Relaxed structures: NbPt3

The amount of Mn in NbPt3 was varied, by putting it in place of one Pt atom (site 1 of 4) in cells of 32 and 16 atoms. In each cell the atoms and the lattice relaxed.

NbPt3 (P21/m), relaxed in r2SCAN+rVV10:
{"group": "P2_1/m", "cell": {"a": 4.879, "b": 5.552, "c": 9.31, "beta": 100.67}, "sites": [["Nb", "2e", 0.1201, 0.25, 0.3776], ["Nb", "2e", 0.2872, 0.25, 0.8725], ["Pt", "2e", 0.1092, 0.75, 0.3756], ["Pt", "2e", 0.2923, 0.75, 0.872], ["Pt", "4f", 0.2082, 0.0015, 0.1227], ["Pt", "4f", 0.3808, 0.5011, 0.6259]]}

Mn substituting for Pt (site 1 of 4) in NbPt3 (P21/m), 4.17% Mn, spin-polarized, relaxed in r2SCAN:
32
Lattice="4.8861 5.5669 0.0149 4.8861 -5.5669 0.0149 -3.19 0 -9.2053" pbc="T T T"
Pt 2.554 -2.805 -8.068
Pt -2.332 0.022 -8.083
Nb 0.072 -1.437 -8.022
Nb 4.958 -1.347 -8.007
Pt 2.444 0.024 -8.046
Mn 0.045 1.392 -8.035
Pt 4.93 1.392 -8.01
Pt 2.444 2.76 -8.046
Pt 4.12 -2.798 -5.789
Pt -0.766 0.015 -5.804
Pt 1.611 -1.4 -5.746
Pt 6.497 -1.383 -5.731
Pt 4.095 -0.002 -5.741
Nb 1.676 1.392 -5.662
Nb 6.545 1.392 -5.71
Pt 4.095 2.785 -5.741
Nb 0.07 -1.394 -3.481
Nb 4.956 -1.39 -3.466
Pt 0.095 1.392 -3.464
Pt 2.502 -2.782 -3.441
Pt 2.507 -0.016 -3.418
Pt 7.388 -0.002 -3.426
Pt 4.985 1.392 -3.42
Pt 2.507 2.8 -3.418
Pt 1.63 -1.408 -1.163
Nb 1.579 1.392 -1.212
Pt 4.071 -2.767 -1.117
Pt 6.516 -1.376 -1.149
Pt 4.038 0.015 -1.071
Pt 8.957 -0.016 -1.102
Nb 6.486 1.392 -1.149
Pt 4.038 2.769 -1.071

Mn substituting for Pt (site 1 of 4) in NbPt3 (P21/m), 4.17% Mn, spin-polarized, relaxed in PBEsol:
32
Lattice="4.8595 5.5321 0.0072 4.8595 -5.5321 0.0072 -3.1584 0 -9.124" pbc="T T T"
Pt 2.55 -2.79 -7.998
Nb 0.083 -1.384 -7.959
Nb 4.943 -1.382 -7.951
Pt -2.31 0.024 -8.005
Pt 2.449 0.024 -7.986
Mn 0.066 1.383 -7.954
Pt 4.919 1.383 -7.954
Pt 2.449 2.742 -7.986
Pt 4.097 -2.783 -5.742
Pt 1.612 -1.389 -5.696
Pt 6.472 -1.377 -5.689
Pt -0.762 0.017 -5.75
Pt 4.08 0.001 -5.703
Nb 1.651 1.383 -5.658
Nb 6.508 1.383 -5.676
Pt 4.08 2.765 -5.703
Pt 2.491 -2.762 -3.416
Nb 0.068 -1.383 -3.448
Nb 4.927 -1.383 -3.441
Pt 2.494 -0.012 -3.396
Pt 7.351 -0.004 -3.409
Pt 0.093 1.383 -3.433
Pt 4.955 1.383 -3.409
Pt 2.494 2.778 -3.396
Pt 1.629 -1.397 -1.158
Pt 6.488 -1.37 -1.151
Nb 1.6 1.383 -1.173
Pt 4.056 -2.749 -1.113
Pt 4.028 0.017 -1.074
Pt 8.915 -0.017 -1.106
Nb 6.467 1.383 -1.148
Pt 4.028 2.749 -1.074

Mn substituting for Pt (site 1 of 4) in NbPt3 (P21/m), 4.17% Mn, spin-polarized, relaxed in r2SCAN+rVV10:
32
Lattice="4.8701 5.5487 0.0137 4.8701 -5.5487 0.0137 -3.1775 0 -9.1709" pbc="T T T"
Pt -2.324 0.022 -8.051
Pt 2.546 -2.796 -8.038
Nb 0.073 -1.427 -7.994
Nb 4.943 -1.347 -7.98
Pt 2.44 0.023 -8.017
Mn 0.047 1.387 -8.005
Pt 4.916 1.387 -7.982
Pt 2.44 2.751 -8.017
Pt 4.106 -2.789 -5.767
Pt -0.764 0.015 -5.781
Pt 1.61 -1.395 -5.723
Pt 6.48 -1.379 -5.71
Pt 4.083 -0.001 -5.721
Nb 6.524 1.387 -5.692
Pt 4.083 2.775 -5.721
Nb 1.668 1.387 -5.648
Nb 0.069 -1.389 -3.466
Nb 4.939 -1.386 -3.452
Pt 0.092 1.387 -3.451
Pt 2.494 -2.772 -3.429
Pt 2.498 -0.015 -3.407
Pt 7.364 -0.002 -3.415
Pt 4.966 1.387 -3.411
Pt 2.498 2.79 -3.407
Pt 1.626 -1.403 -1.159
Nb 1.579 1.387 -1.204
Pt 4.059 -2.758 -1.114
Pt 6.497 -1.372 -1.145
Pt 4.028 0.015 -1.071
Pt 8.929 -0.016 -1.101
Nb 6.469 1.387 -1.145
Pt 4.028 2.76 -1.071

Mn substituting for Pt (site 1 of 4) in NbPt3 (P21/m), 4.17% Mn, spin-polarized, relaxed in HSE06:
32
Lattice="4.8712 5.5479 0.0145 4.8712 -5.5479 0.0145 -3.1795 0 -9.1771" pbc="T T T"
Pt -2.327 0.019 -8.059
Pt 2.544 -2.793 -8.044
Nb 0.075 -1.461 -7.994
Nb 4.946 -1.313 -7.98
Pt 2.442 0.02 -8.022
Mn 0.046 1.387 -8.011
Pt 4.916 1.387 -7.988
Pt 2.442 2.754 -8.022
Pt 4.108 -2.786 -5.768
Pt -0.763 0.012 -5.782
Pt 1.606 -1.394 -5.725
Pt 6.477 -1.38 -5.71
Pt 4.085 -0.002 -5.719
Nb 6.529 1.387 -5.694
Pt 4.085 2.776 -5.719
Nb 1.684 1.387 -5.627
Nb 0.075 -1.39 -3.47
Nb 4.946 -1.384 -3.455
Pt 0.098 1.387 -3.457
Pt 2.49 -2.772 -3.433
Pt 2.497 -0.019 -3.407
Pt 7.361 -0.002 -3.418
Pt 4.972 1.387 -3.411
Pt 2.497 2.793 -3.407
Pt 1.625 -1.403 -1.162
Nb 1.558 1.387 -1.225
Pt 4.058 -2.758 -1.119
Pt 6.496 -1.371 -1.148
Pt 4.025 0.012 -1.071
Pt 8.929 -0.016 -1.104
Nb 6.459 1.387 -1.148
Pt 4.025 2.762 -1.071

Mn substituting for Pt (site 1 of 4) in NbPt3 (P21/m), 8.33% Mn, spin-polarized, relaxed in r2SCAN:
16
Lattice="4.8789 0 0.029 0 5.5632 0 -1.6673 0 9.1941" pbc="T T T"
Pt 0.802 0.029 1.138
Pt 0.802 2.753 1.138
Mn 3.229 1.391 1.182
Nb 3.255 4.172 1.19
Pt 2.433 0.012 3.418
Pt 2.433 2.769 3.418
Pt -0.062 4.172 3.444
Nb 0.009 1.391 3.519
Nb 3.284 4.172 5.731
Pt 3.297 1.391 5.77
Pt 0.832 2.793 5.771
Pt 0.832 5.552 5.771
Nb -0.11 1.391 7.998
Pt -0.059 4.172 8.033
Pt 2.358 0.009 8.132
Pt 2.358 2.773 8.132

Mn substituting for Pt (site 1 of 4) in NbPt3 (P21/m), 8.33% Mn, spin-polarized, relaxed in PBEsol:
16
Lattice="4.8502 0 0.0139 0 5.5277 0 -1.6853 0 9.1064" pbc="T T T"
Pt 0.797 0.03 1.125
Pt 0.797 2.734 1.125
Mn 3.213 1.382 1.173
Nb 3.232 4.146 1.167
Pt 2.398 0.015 3.372
Nb -0.035 1.382 3.447
Pt 2.398 2.749 3.372
Pt -0.076 4.146 3.415
Pt 3.253 1.382 5.697
Pt 0.807 2.774 5.707
Nb 3.236 4.146 5.671
Pt 0.807 5.518 5.707
Nb -0.096 1.382 7.947
Pt -0.076 4.146 7.948
Pt 2.331 0.01 8.045
Pt 2.331 2.754 8.045

Mn substituting for Pt (site 1 of 4) in NbPt3 (P21/m), 8.33% Mn, spin-polarized, relaxed in r2SCAN+rVV10:
16
Lattice="4.8636 0 0.0266 0 5.5445 0 -1.6664 0 9.1602" pbc="T T T"
Pt 0.799 0.028 1.134
Pt 0.799 2.744 1.134
Mn 3.219 1.386 1.177
Nb 3.244 4.158 1.183
Pt 2.423 0.012 3.404
Pt 2.423 2.76 3.404
Pt -0.061 4.158 3.433
Nb 0.003 1.386 3.501
Pt 3.28 1.386 5.746
Pt 0.826 2.784 5.748
Nb 3.267 4.158 5.711
Pt 0.826 5.533 5.748
Nb -0.109 1.386 7.971
Pt -0.061 4.158 8.003
Pt 2.349 0.009 8.099
Pt 2.349 2.763 8.099

Mn substituting for Pt (site 1 of 4) in NbPt3 (P21/m), 8.33% Mn, spin-polarized, relaxed in HSE06:
16
Lattice="4.8698 0 0.0298 0 5.5459 0 -1.6624 0 9.1725" pbc="T T T"
Pt 0.8 0.024 1.136
Pt 0.8 2.749 1.136
Mn 3.222 1.386 1.179
Nb 3.248 4.159 1.187
Pt 2.428 0.011 3.423
Pt 2.428 2.762 3.423
Pt -0.063 4.159 3.437
Nb 0.022 1.386 3.524
Nb 3.283 4.159 5.714
Pt 3.294 1.386 5.753
Pt 0.825 2.786 5.761
Pt 0.825 5.533 5.761
Nb -0.123 1.386 7.968
Pt -0.052 4.159 8.013
Pt 2.361 0.007 8.101
Pt 2.361 2.765 8.101
